TiHf2B6 (P6/mmm)

This crystal was modelled from ScHf2B6 (P6/mmm) by replacing Sc by Ti.

We optimised the atoms and lattice with plane-wave r2SCAN in our DFT code, keeping the symmetry. For comparison we relaxed it with PBEsol (our DFT code) and the machine-learned potential PET-OMat-S.

Computing times, on virtual CPUs of a shared AMD EPYC server
Method | k-points | One run
r2SCAN (our DFT code) | 6×6×9 | 22 s on 1 CPU
PBEsol (our DFT code) | 6×6×9 | 15 s on 1 CPU
r2SCAN+D3(BJ)-ATM (our DFT code) | 6×6×9 | 13 s on 1 CPU
r2SCAN-L (VASP) | 6×6×9 | not given
HSE06 (our DFT code) | 6×6×9 | 34 s on 4 CPUs
PET-OMat-S | n/a | under 1 s on 1 CPU
PBEsol+DMFT (w2dynamics) | 16×12×12 | not given
One run is the wall time to compute the 9-atom cell from scratch, at fixed geometry with those k-points, plus any analysis of its bands, orbitals and charges, which differs between methods. DMFT's k-points and times are for primitive cells, which can have fewer atoms, and one run covers its bands and all the iterations of its loop.

The resistivity is only the part that phonons cause in a perfect, ordered crystal, by the Boltzmann equation with harmonic phonons and no thermal expansion. In tests, half of 74 compounds measured 1.1 to 2 times r2SCAN's value, or 1.2 to 2.1 times PBEsol's, in part from their defects. A quarter measured more, carbides often several times as much, and a few about a third less than was computed. Spin-orbit coupling is left out, and can matter with Hf: in tests with Ta, W, Re, Ir and Pt, leaving it out put the resistivity 4 to 36% low. The mean over directions is the inverse of the mean conductivity, and is near a polycrystal's value. The density of states is a broadened average over interpolated bands, and can be 20% or more from the value at the Fermi level itself.

The crystal is hexagonal, P6/mmm (No. 191), with a = 5.369 Å, c = 3.414 Å. Its sites are B 6k (0, 0.3295, 1/2); Ti 1a (0, 0, 0); Hf 2c (1/3, 2/3, 0).

Property | r2SCAN | PBEsol | PET-OMat-S
Formation energy (eV/atom) | −1.065 | −1.075 | −0.994
Volume per atom (Å³) | 9.47 | 9.32 | 9.54
Resistivity from phonons at 300 K (mean over directions), in μΩ cm | 5.97 | 5.66 | n/a
Bulk modulus (GPa) | n/a | 260 | 241
Density of states at E_F (states/eV per atom) | 0.11 | 0.12 | n/a

It has no band gap in r2SCAN, and the states at the Fermi level are mainly Ti d, Hf d and B p. It has none in HSE06 either. Dynamical mean-field theory (PBEsol+DMFT in w2dynamics; U = 3.7 eV and J = 0.57 eV on Ti d) describes the paramagnet at 600 K. Such results depend on U and J. The paramagnet is a Fermi liquid. It has a mass enhancement of 1.0 and no large unscreened d moment.

At 0 K, r2SCAN finds no imaginary vibration in a supercell of 144 atoms.